FeB2O4F (P1)

The starting structure is that of BiB2O4F (P32), with Bi replaced by Fe.

VASP relaxed the atoms and the lattice in PBE+U, with PBE PAW potentials (B, O, F, Fe_pv), a 520 eV cutoff, Gaussian smearing of 0.05 eV, U = 5.3 eV on Fe d and 4×4×4 k-points along the computed cell's own vectors. r2SCAN was run once at that geometry, with no U, from the same starting spins. The spins are collinear and spin–orbit coupling is left out, so no moment has an orbital part. An atom's moment is the part within a sphere round it, so the atoms' moments needn't add up to the cell's. In a test, such moments on V to Ni lay typically 0.2 to 0.4 μB from measured ordered moments. In a test, a search of spin orders like the one below ended with antiparallel spins for three in four known antiferromagnets, and with parallel ones for seven in eight ferromagnets.

Computing times, on virtual CPUs of a shared Intel Xeon server
Method | k-points | Work | Runs | Total CPU time
PBE+U (VASP) | 4×4×4 | 1 cell of 24 atoms, relaxed | 5 | 2.8 h
r2SCAN (VASP) | 4×4×4 | 1 cell of 24 atoms, fixed geometry | 1 | 1.8 h
A total includes any relaxation, mostly from another method's geometry, and further runs for band edges, spin states, other properties or references, whose cells and meshes can differ.

The relaxed crystal lies within 0.1 Å of the higher symmetry P32. In a test of crystals so near a higher symmetry, about one in twenty had stopped over 1 meV per atom short of its minimum. The PBE+U formation energy is against the pure elements, each relaxed by the same method but with no U on Fe. It includes the fitted corrections of Wang et al. (2021) that the Materials Project uses: −0.687 eV for each O, −0.462 eV for each F and −2.256 eV for each Fe. In a test on known compounds, such values lay typically 0.05 eV per atom from measured enthalpies, and over 0.18 in one case of ten. It doesn't show whether the crystal is stable against other compounds.

Net spin moment of the 24-atom cell: PBE+U gives 5.00 μB, r2SCAN gives 5.00 μB
Formation energy: PBE+U gives −2.449 eV/atom
Volume: PBE+U gives 8.70 Å³ per atom

In PBE+U the state given has antiparallel spins that don't cancel, and a gap at the computed k-points. Its spins started with sizes of 5 μB on Fe. The crystal was first relaxed from a start with parallel spins, and one other pattern of signs was then tried at that geometry. That lay 17 meV per atom of Fe below the first state, so it was relaxed in its turn and is the one given. The first had parallel spins, with a net moment of 15.00 μB for this cell. An order that wasn't tried may lie lower. The relaxation kept the symmetry of the atoms and their starting spins. Any distortions of under 0.02 Å were then averaged out. The crystal started in the space group P32 and ended in P1. That change may belong to this one state at 0 K, and need not be seen in a sample.

The crystal is triclinic, P1 (No. 1), with a = 6.181 Å, b = 6.181 Å, c = 6.308 Å, α = 90.0°, β = 89.9°, γ = 60.1°. These and the sites are of the conventional cell, and the computed one has 24 atoms.

Element | Site | Position | Spin moment in PBE+U (μB) | Spin moment in r2SCAN (μB)
B | 1a | 0.7220, 0.5306, 0.2505 | 0.00 | 0.00
B | 1a | 0.0931, 0.2746, 0.9854 | 0.00 | 0.00
B | 1a | 0.7470, 0.7218, 0.9170 | 0.00 | 0.00
B | 1a | 0.6328, 0.0933, 0.6521 | 0.00 | 0.00
B | 1a | 0.5308, 0.7472, 0.5840 | 0.00 | 0.00
B | 1a | 0.2743, 0.6322, 0.3192 | 0.01 | 0.01
O | 1a | 0.7694, 0.9400, 0.8438 | 0.09 | 0.12
O | 1a | 0.5159, 0.4750, 0.2142 | 0.08 | 0.10
O | 1a | 0.7511, 0.5524, 0.4774 | −0.06 | −0.07
O | 1a | 0.5520, 0.6968, 0.8109 | 0.06 | 0.08
O | 1a | 0.4763, 0.0085, 0.5469 | −0.05 | −0.07
O | 1a | 0.9404, 0.2909, 0.1771 | 0.02 | 0.03
O | 1a | 0.1086, 0.8066, 0.1603 | 0.24 | 0.30
O | 1a | 0.0085, 0.5156, 0.8799 | 0.06 | 0.08
O | 1a | 0.0849, 0.1081, 0.8256 | −0.03 | −0.05
O | 1a | 0.2908, 0.7685, 0.5114 | −0.01 | −0.02
O | 1a | 0.6964, 0.7511, 0.1440 | 0.07 | 0.09
O | 1a | 0.8077, 0.0851, 0.4922 | 0.04 | 0.06
F | 1a | 0.4771, 0.3410, 0.7320 | 0.02 | 0.02
F | 1a | 0.3415, 0.1824, 0.0647 | 0.01 | 0.02
F | 1a | 0.1825, 0.4754, 0.3993 | −0.01 | −0.01
Fe | 1a | 0.7394, 0.0666, 0.1948 | 4.31 | 4.15
Fe | 1a | 0.1917, 0.7420, 0.8611 | 4.32 | 4.15
Fe | 1a | 0.0659, 0.1942, 0.5281 | −4.31 | −4.14